Relaxed structures: Cs3AuS

In Cs3AuS, every S atom was replaced by Se or Te. Each began in the structure of Cs3AuS, and the atoms and the lattice relaxed within its symmetry.

Cs3AuSe (P63/mmc), unstable to distortion according to a learned potential, relaxed in PBEsol (Quantum ESPRESSO):
{"group": "P6_3/mmc", "cell": {"a": 8.301, "c": 8.79}, "sites": [["Au", "2d", "1/3", "2/3", 0.75], ["Cs", "6h", 0.172, 0.3439, 0.25], ["Se", "2a", 0, 0, 0]]}

Cs3AuSe (P63/mmc), held on the lattice of Cs3AuS, relaxed in r2SCAN (VASP):
{"group": "P6_3/mmc", "cell": {"a": 8.321, "c": 8.552}, "sites": [["Au", "2d", "1/3", "2/3", 0.75], ["Cs", "6h", 0.1762, 0.3525, 0.25], ["Se", "2a", 0, 0, 0]]}

Cs3AuSe (P63/mmc), held on the lattice of Cs3AuS, relaxed in PBEsol (Quantum ESPRESSO):
{"group": "P6_3/mmc", "cell": {"a": 8.185, "c": 8.347}, "sites": [["Au", "2d", "1/3", "2/3", 0.75], ["Cs", "6h", 0.1765, 0.353, 0.25], ["Se", "2a", 0, 0, 0]]}
